SrCaAg2 (Amm2)

The starting structure is a calculated one from the Alexandria database (agm003190987).

r2SCAN: meta-GGA DFT (our DFT code), gave the structure
PBEsol: plane-wave DFT (our DFT code), relaxed for itself

Computing times, on virtual CPUs of a shared AMD EPYC server
Method | k-points | One run
r2SCAN (our DFT code) | 8×9×9 | 89 s on 1 CPU
PBEsol (our DFT code) | 8×9×9 | 55 s on 1 CPU
SCAN (GPAW) | 8×9×9 | not given
HSE06 (our DFT code) | 7×7×7 | 74 s on 4 CPUs
One run is the wall time to compute the 4-atom cell from scratch, at fixed geometry with those k-points, plus any analysis of its bands, orbitals and charges, which differs between methods.

The plasma energy is the unscreened one, from the bands' slopes on the Fermi surface, which was sampled on a fine grid of its own, and not on the k-mesh. It is not the plasmon's energy, which is shifted by transitions between bands. Among metals that have been measured, Drude fits to optical data mostly come within 10% of such values for simple and noble metals. They are up to about 40% lower for transition metals and their compounds, and lower still for strongly correlated ones. The mean over directions is a root mean square. The resistivity is only the part that phonons cause in a perfect, ordered crystal, by the Boltzmann equation with harmonic phonons and no thermal expansion. In tests, half of 74 compounds measured 1.1 to 2 times r2SCAN's value, or 1.2 to 2.1 times PBEsol's, in part from their defects. A quarter measured more, carbides often several times as much, and a few about a third less than was computed. The mean over directions is the inverse of the mean conductivity, and is near a polycrystal's value.

Formation energy (eV/atom): r2SCAN gives −0.292, PBEsol gives −0.287
Volume per atom (Å³): r2SCAN gives 29.21, PBEsol gives 28.05
Resistivity from phonons at 300 K (mean over directions), in μΩ cm: r2SCAN gives 13.7, PBEsol gives 12.1
Drude plasma energy (mean over directions), in eV: r2SCAN gives 4.55, PBEsol gives 4.51

It has no band gap in r2SCAN. It has none in HSE06 either.

At 0 K, r2SCAN finds no imaginary vibration in a supercell of 108 atoms.

The crystal is orthorhombic (Amm2). Its primitive cell in extended XYZ format, in Å:
4
Lattice="4.6895 0 0 0 2.1408 5.8191 0 -2.1408 5.8191" pbc="T T T"
Ca 2.345 0 8.365
Sr 0 0 11.638
Ag 0 0 3.294
Ag 2.345 0 4.933